Relaxed structures: Mg3ZnS2Te2

In Mg3ZnS2Te2, one S atom in 8 was replaced by Cl, Se or Br. All runs used one cell of 32 atoms, in which the atoms and the lattice relaxed.

Cl substituting for S in Mg3ZnS2Te2 (Cmm2), 1 in 8, relaxed in PBEsol (VASP):
32
Lattice="0 -8.6579 5.8793 0 8.6005 5.8001 -8.5215 0.0287 -5.8397" pbc="T T T"
Te -6.43 0.002 -1.476
Te -2.148 0 -1.369
Te -6.342 4.344 -1.412
Zn -4.273 -4.331 0.218
Zn -4.248 4.298 0.178
Mg -4.327 -0.007 0.331
S -4.319 -2.255 1.422
S -4.274 2.238 1.393
Mg -6.339 -6.456 2.721
Mg -6.428 -2.175 2.711
Mg -6.36 2.091 2.676
Mg -2.182 2.173 2.682
Mg -6.248 6.387 2.716
Mg -2.273 -2.242 2.756
Te -2.175 -4.386 4.443
Te -2.092 -0.026 4.363
Te -6.347 4.243 4.403
Te -2.179 4.315 4.428
Te -6.374 -0.029 4.471
Zn 0 -7.933 5.694
Zn 0 -0.06 5.96
Mg 0 4 6.034
Mg 0 -4.205 6.1
Mg -4.195 -0.036 6.17
S -4.247 2.209 7.233
S 0 -6.362 7.347
S -4.203 -2.284 7.262
S 0 -2.049 7.269
S 0 1.916 7.299
Cl 0 6.128 7.381
Mg -2.162 2.063 8.516
Mg -2.093 -2.204 8.551

Se substituting for S in Mg3ZnS2Te2 (Cmm2), 1 in 8, relaxed in PBEsol (VASP):
32
Lattice="0 -8.4331 5.9281 0 8.4233 5.9143 -8.5399 0.0049 -5.9212" pbc="T T T"
Te -6.357 -4.231 -1.403
Te -6.443 0.018 -1.408
Te -2.106 0.014 -1.434
Te -6.346 4.213 -1.432
Zn 0 0.088 0.105
Zn -4.272 -4.226 0.164
Mg -4.268 0.001 0.24
Zn -4.268 4.202 0.157
S -4.301 -2.191 1.447
S -4.238 6.238 1.44
S -4.271 -6.244 1.458
Se 0 -2.023 1.46
S 0 2.061 1.451
S -4.268 2.184 1.452
Mg -6.403 -6.323 2.733
Mg -6.42 -2.108 2.739
Mg -6.4 2.106 2.721
Mg -2.137 2.105 2.726
Mg -2.224 -2.116 2.788
Mg -6.316 6.313 2.781
Te -2.183 -4.235 4.518
Te -6.434 0.009 4.488
Te -2.097 0.013 4.514
Te -2.194 4.208 4.489
Zn 0 -0.022 6.072
Mg 0 4.125 6.107
Mg 0 -4.2 6.155
Mg -4.272 -0.004 6.161
S 0 -2.031 7.375
S 0 1.99 7.376
Mg -2.14 2.102 8.642
Mg -2.12 -2.113 8.66

Br substituting for S in Mg3ZnS2Te2 (Cmm2), 1 in 8, relaxed in PBEsol (VASP):
32
Lattice="0 -8.6398 5.8944 0 8.5975 5.8359 -8.541 0.0212 -5.8652" pbc="T T T"
Te -6.44 0.018 -1.45
Te -2.158 0.002 -1.39
Te -6.341 4.326 -1.427
Zn -4.284 -4.334 0.215
Zn -4.257 4.285 0.186
Mg -4.323 0 0.332
S -4.259 -6.384 1.44
S -4.348 -2.252 1.419
S -4.282 2.235 1.41
Mg -6.359 -6.453 2.719
Mg -6.45 -2.169 2.72
Mg -6.376 2.101 2.685
Mg -2.182 2.166 2.69
Mg -2.36 -2.215 2.823
Mg -6.181 6.403 2.794
Te -2.101 -0.003 4.415
Te -6.362 4.236 4.437
Te -2.2 4.305 4.438
Te -2.179 -4.382 4.466
Te -6.383 -0.019 4.476
Zn 0 -7.987 5.728
Zn 0 -0.066 6.002
Mg 0 3.961 6.007
Mg 0 -4.216 6.125
Mg -4.218 -0.022 6.198
S -4.193 -2.273 7.284
S 0 -2.058 7.3
S 0 1.918 7.334
Br 0 6.305 7.325
S 0 -6.382 7.363
Mg -2.091 -2.19 8.585
Mg -2.165 2.08 8.55
